Relaxed structures: In2PSb

In In2PSb, every In atom was replaced by Al or Ga. Each began in the structure of In2PSb, and the atoms and the lattice relaxed within its symmetry.

In2PSb (I-42d), relaxed in LDA (VASP):
{"group": "I-42d", "cell": {"a": 6.15, "c": 12.204}, "sites": [["In", "8d", 0.2164, 0.75, 0.625], ["P", "4b", 0, 0, 0.5], ["Sb", "4a", 0, 0, 0]]}

Al2PSb (I-42d), relaxed in r2SCAN (our DFT code):
{"group": "I-42d", "cell": {"a": 5.829, "c": 11.568}, "sites": [["Al", "8d", 0.2122, 0.75, 0.625], ["P", "4b", 0, 0, 0.5], ["Sb", "4a", 0, 0, 0]]}

Al2PSb (I-42d), relaxed in LDA (VASP):
{"group": "I-42d", "cell": {"a": 5.788, "c": 11.477}, "sites": [["Al", "8d", 0.2112, 0.75, 0.625], ["P", "4b", 0, 0, 0.5], ["Sb", "4a", 0, 0, 0]]}

Ga2PSb (I-42d), relaxed in r2SCAN (our DFT code):
{"group": "I-42d", "cell": {"a": 5.795, "c": 11.495}, "sites": [["Ga", "8d", 0.2128, 0.75, 0.625], ["P", "4b", 0, 0, 0.5], ["Sb", "4a", 0, 0, 0]]}

Ga2PSb (I-42d), relaxed in LDA (VASP):
{"group": "I-42d", "cell": {"a": 5.731, "c": 11.36}, "sites": [["Ga", "8d", 0.212, 0.75, 0.625], ["P", "4b", 0, 0, 0.5], ["Sb", "4a", 0, 0, 0]]}

Ga2PSb (I-42d), held on the lattice of In2PSb, relaxed in r2SCAN (our DFT code):
{"group": "I-42d", "cell": {"a": 6.236, "c": 12.382}, "sites": [["Ga", "8d", 0.2156, 0.75, 0.625], ["P", "4b", 0, 0, 0.5], ["Sb", "4a", 0, 0, 0]]}

Ga2PSb (I-42d), held on the lattice of In2PSb, relaxed in PBEsol (our DFT code):
{"group": "I-42d", "cell": {"a": 6.205, "c": 12.303}, "sites": [["Ga", "8d", 0.2147, 0.75, 0.625], ["P", "4b", 0, 0, 0.5], ["Sb", "4a", 0, 0, 0]]}

Ga2PSb (I-42d), held on the lattice of In2PSb, relaxed in LDA (VASP):
{"group": "I-42d", "cell": {"a": 6.15, "c": 12.205}, "sites": [["Ga", "8d", 0.2149, 0.75, 0.625], ["P", "4b", 0, 0, 0.5], ["Sb", "4a", 0, 0, 0]]}
